Relaxed structures: Y3Sb

One point defect at a time was put into Y3Sb: Y vacancy (14-fold site); Y interstitial; H interstitial. The perfect cell has 32 atoms. Its lattice was held, and the atoms relaxed.

Y3Sb (P1), relaxed in PBEsol:
32
Lattice="6.1655 -6.1655 3.0186 6.1655 6.1655 -3.0186 0 0 12.0745" pbc="T T T"
Y 6.581 4.434 -1.63
Y 7.511 0.985 -0.025
Y 4.002 2.674 -0.007
Sb 6.725 3.705 1.359
Sb 9.87 -0.56 1.66
Sb 2.461 0.56 1.66
Y 3.491 -2.164 3.025
Y 7.151 -1.345 3.044
Y 5.18 1.345 3.043
Y 8.84 2.165 3.025
Y 5.749 -4.434 4.407
Y 6.581 4.434 4.407
Y 10.599 -0.416 4.649
Y 1.731 0.416 4.649
Y 8.33 -2.675 6.031
Y 4.82 -0.985 6.012
Y 7.511 0.985 6.012
Y 4.002 2.674 6.031
Sb 5.605 -3.705 7.396
Sb 6.725 3.705 7.396
Sb 9.87 -0.56 7.697
Sb 2.461 0.56 7.697
Y 3.491 -2.164 9.062
Y 7.151 -1.345 9.081
Y 5.18 1.345 9.081
Y 8.84 2.165 9.062
Y 5.749 -4.434 10.444
Y 10.599 -0.416 10.686
Y 1.731 0.416 10.686
Y 4.82 -0.985 12.049
Y 8.33 -2.675 12.068
Sb 5.605 -3.705 13.433

Y3Sb (P1), relaxed in r2SCAN:
32
Lattice="6.2595 -6.2595 3.0724 6.2595 6.2595 -3.0724 0 0 12.2897" pbc="T T T"
Y 6.699 4.5 -1.666
Y 7.623 1.017 -0.03
Y 4.08 2.705 0.003
Sb 6.841 3.777 1.383
Sb 10.037 -0.582 1.69
Sb 2.482 0.582 1.689
Y 3.554 -2.179 3.069
Y 7.277 -1.364 3.104
Y 5.242 1.364 3.103
Y 8.965 2.18 3.069
Y 5.82 -4.5 4.479
Y 6.699 4.5 4.479
Y 10.759 -0.439 4.738
Y 1.759 0.439 4.738
Y 8.44 -2.706 6.148
Y 4.895 -1.018 6.114
Y 7.623 1.017 6.114
Y 4.08 2.705 6.148
Sb 5.677 -3.777 7.528
Sb 6.841 3.777 7.528
Sb 10.037 -0.582 7.835
Sb 2.482 0.582 7.834
Y 3.554 -2.179 9.214
Y 7.277 -1.364 9.249
Y 5.242 1.364 9.247
Y 8.965 2.18 9.214
Y 5.82 -4.5 10.624
Y 10.759 -0.439 10.883
Y 1.759 0.439 10.883
Y 8.44 -2.706 12.293
Y 4.895 -1.018 12.259
Sb 5.677 -3.777 13.673

A neutral Y vacancy (14-fold site) in Y3Sb (P1), 32-atom cell, relaxed in PBEsol:
31
Lattice="6.1655 -6.1655 3.0186 6.1655 6.1655 -3.0186 0 0 12.0745" pbc="T T T"
Y 6.578 4.482 -1.627
Y 3.948 2.72 0.01
Sb 6.699 3.629 1.294
Sb 9.875 -0.585 1.681
Sb 2.54 0.535 1.667
Y 8.803 2.086 2.871
Y 3.577 -2.087 3.024
Y 7.18 -1.403 3.16
Y 5.153 1.328 3.183
Y 5.823 -4.468 4.423
Y 6.552 4.38 4.366
Y 10.598 -0.435 4.663
Y 1.712 0.382 4.65
Y 4.819 -0.986 6.042
Y 7.528 1.01 6.009
Y 8.368 -2.709 6.061
Y 3.915 2.724 6.058
Sb 5.555 -3.742 7.383
Sb 6.705 3.737 7.39
Sb 9.851 -0.514 7.742
Sb 2.411 0.54 7.695
Y 7.096 -1.413 8.949
Y 5.124 1.378 8.967
Y 3.49 -2.16 9.061
Y 8.814 2.241 9.07
Y 5.731 -4.412 10.45
Y 10.572 -0.387 10.744
Y 1.783 0.408 10.714
Y 5.054 -0.88 12.003
Y 8.319 -2.689 12.071
Sb 5.608 -3.694 13.441

A neutral Y vacancy (14-fold site) in Y3Sb (P1), 32-atom cell, relaxed in r2SCAN:
31
Lattice="6.2595 -6.2595 3.0724 6.2595 6.2595 -3.0724 0 0 12.2897" pbc="T T T"
Y 6.721 4.556 -1.646
Y 4.048 2.76 0.019
Sb 6.813 3.74 1.33
Sb 10.059 -0.608 1.715
Sb 2.573 0.576 1.701
Y 8.919 2.107 2.885
Y 3.67 -2.068 3.066
Y 7.324 -1.423 3.229
Y 5.216 1.345 3.261
Y 6.663 4.453 4.441
Y 5.905 -4.53 4.505
Y 1.744 0.42 4.749
Y 10.75 -0.443 4.755
Y 4.89 -1.02 6.15
Y 7.634 1.029 6.102
Y 8.487 -2.737 6.17
Y 3.995 2.757 6.173
Sb 5.629 -3.814 7.514
Sb 6.834 3.801 7.526
Sb 2.426 0.57 7.842
Sb 10.01 -0.533 7.891
Y 7.215 -1.451 9.101
Y 5.19 1.404 9.113
Y 3.539 -2.186 9.195
Y 8.933 2.251 9.222
Y 5.789 -4.475 10.629
Y 1.812 0.437 10.916
Y 10.754 -0.437 10.951
Y 5.049 -0.98 12.166
Y 8.416 -2.717 12.302
Sb 5.668 -3.783 13.688

A neutral Y interstitial in Y3Sb (P1), 32-atom cell, relaxed in PBEsol:
33
Lattice="6.1655 -6.1655 3.0186 6.1655 6.1655 -3.0186 0 0 12.0745" pbc="T T T"
Y 6.676 4.41 -1.69
Y 7.592 0.978 -0.138
Y 4.039 2.617 -0.115
Sb 6.889 3.723 1.283
Sb 9.961 -0.638 1.609
Sb 2.426 0.642 1.686
Y 5.091 1.594 2.859
Y 8.748 1.93 2.879
Y 7.228 -1.346 2.991
Y 3.613 -2.104 3.084
Y 6.877 4.368 4.398
Y 5.728 -4.432 4.453
Y 10.714 -0.659 4.573
Y 1.899 0.479 4.688
Y 6.333 0.709 5.615
Y 8.233 -2.522 6.019
Y 9.019 1.668 5.979
Y 3.929 2.838 6.055
Y 4.374 -1.447 6.279
Sb 6.841 3.588 7.337
Sb 5.577 -3.895 7.531
Sb 10.138 -0.607 7.672
Sb 2.549 0.64 7.766
Y 7.299 -1.29 8.964
Y 5.324 1.364 9.056
Y 8.945 2.165 9.129
Y 3.862 -1.737 9.47
Y 5.894 -4.425 10.546
Y 10.75 -0.396 10.68
Y 1.713 0.438 10.736
Y 8.35 -2.609 12.016
Y 4.921 -0.856 12.275
Sb 5.679 -3.645 13.491

A neutral H interstitial in Y3Sb (P1), 32-atom cell, relaxed in PBEsol:
33
Lattice="6.1655 -6.1655 3.0186 6.1655 6.1655 -3.0186 0 0 12.0745" pbc="T T T"
Y 6.644 4.447 -1.652
Y 7.563 0.993 -0.017
Y 4.088 2.65 -0.045
Sb 6.774 3.728 1.335
Sb 9.926 -0.543 1.683
Sb 2.527 0.579 1.654
Y 3.561 -2.147 3.006
Y 5.237 1.37 3.025
Y 8.941 2.254 2.971
Y 7.23 -1.326 3.09
Y 5.822 -4.423 4.393
Y 6.644 4.448 4.39
Y 1.82 0.415 4.649
Y 10.644 -0.4 4.662
H 8.491 -0.752 4.86
Y 8.396 -2.646 6.026
Y 4.882 -0.967 6.021
Y 7.594 0.979 5.967
Y 4.052 2.689 6.037
Sb 5.692 -3.697 7.381
Sb 6.779 3.696 7.374
Sb 9.931 -0.55 7.72
Sb 2.527 0.566 7.697
Y 3.554 -2.178 9.046
Y 8.898 2.175 9.047
Y 7.224 -1.349 9.095
Y 5.257 1.335 9.069
Y 5.818 -4.433 10.437
Y 10.659 -0.401 10.703
Y 1.781 0.41 10.671
Y 4.868 -0.98 12.038
Y 8.398 -2.67 12.085
Sb 5.674 -3.687 13.422

A neutral H interstitial in Y3Sb (P1), 32-atom cell, relaxed in r2SCAN:
33
Lattice="6.2595 -6.2595 3.0724 6.2595 6.2595 -3.0724 0 0 12.2897" pbc="T T T"
Y 6.763 4.51 -1.691
Y 7.674 1.024 -0.02
Y 4.163 2.68 -0.038
Sb 6.89 3.8 1.355
Sb 10.1 -0.562 1.717
Sb 2.552 0.594 1.68
Y 3.629 -2.16 3.047
Y 9.07 2.278 3.006
Y 5.302 1.395 3.073
Y 7.367 -1.331 3.171
Y 5.903 -4.486 4.464
Y 6.764 4.517 4.459
Y 1.839 0.441 4.732
Y 10.802 -0.424 4.757
H 8.635 -0.762 4.969
Y 8.508 -2.677 6.147
Y 4.945 -1 6.127
Y 7.7 0.998 6.062
Y 4.133 2.719 6.148
Sb 5.761 -3.767 7.511
Sb 6.895 3.763 7.502
Sb 2.548 0.595 7.83
Sb 10.103 -0.573 7.864
Y 3.615 -2.195 9.198
Y 5.317 1.351 9.239
Y 9.025 2.189 9.193
Y 7.349 -1.369 9.261
Y 5.889 -4.498 10.616
Y 10.82 -0.426 10.904
Y 1.81 0.428 10.862
Y 4.947 -1.017 12.241
Y 8.502 -2.696 12.317
Sb 5.748 -3.761 13.665
